Relaxed structures: MnAlSi

Films of MnAlSi were cut with (001) or (100) faces. Each has the bulk's composition, and bare surfaces. Indices refer to the conventional cell of the ordered crystal (P4/nmm). The in-plane lattice was held at the bulk's, and all atoms relaxed.

The (100) surface of MnAlSi (P4/nmm), 9.5 Å film, spin-polarized, relaxed in PBEsol:
15
Lattice="3.788 0 0 0 5.7067 0 0 0 20.576" pbc="T T F"
Al 1.894 1.768 6.532
Si 1.894 4.285 6.461
Mn 0 5.705 6.572
Si 0 1.468 8.407
Al 0 3.932 8.35
Mn 1.894 5.698 8.451
Al 1.894 1.748 10.288
Si 1.894 4.206 10.288
Mn 0 5.684 10.288
Mn 1.894 5.698 12.125
Si 0 1.468 12.169
Al 0 3.932 12.226
Al 1.894 1.768 14.044
Mn 0 5.705 14.004
Si 1.894 4.285 14.115
